Relaxed structures: Bi2Te2Se

Biaxial strain was applied to a sheet of Bi2Te2Se in its plane. Positive strain is tensile. Only the atoms relaxed in the strained cells.

A sheet of Bi2Te2Se, +0.8% biaxial strain in its plane, relaxed in PBEsol (VASP):
5
Lattice="4.2966 0 0 -2.1483 3.721 0 0 0 20.208" pbc="T T F"
Te 0 2.481 6.532
Bi 2.148 1.24 8.281
Se 0 0 10.104
Bi 0 2.481 11.927
Te 2.148 1.24 13.676

A sheet of Bi2Te2Se, +1.6% biaxial strain in its plane, relaxed in PBEsol (VASP):
5
Lattice="4.3307 0 0 -2.1654 3.7505 0 0 0 20.208" pbc="T T F"
Te 0 2.5 6.564
Bi 2.165 1.25 8.297
Se 0 0 10.104
Bi 0 2.5 11.911
Te 2.165 1.25 13.644

A sheet of Bi2Te2Se, +2.4% biaxial strain in its plane, relaxed in PBEsol (VASP):
5
Lattice="4.3648 0 0 -2.1824 3.7801 0 0 0 20.208" pbc="T T F"
Te 0 2.52 6.596
Bi 2.182 1.26 8.314
Se 0 0 10.104
Bi 0 2.52 11.894
Te 2.182 1.26 13.612
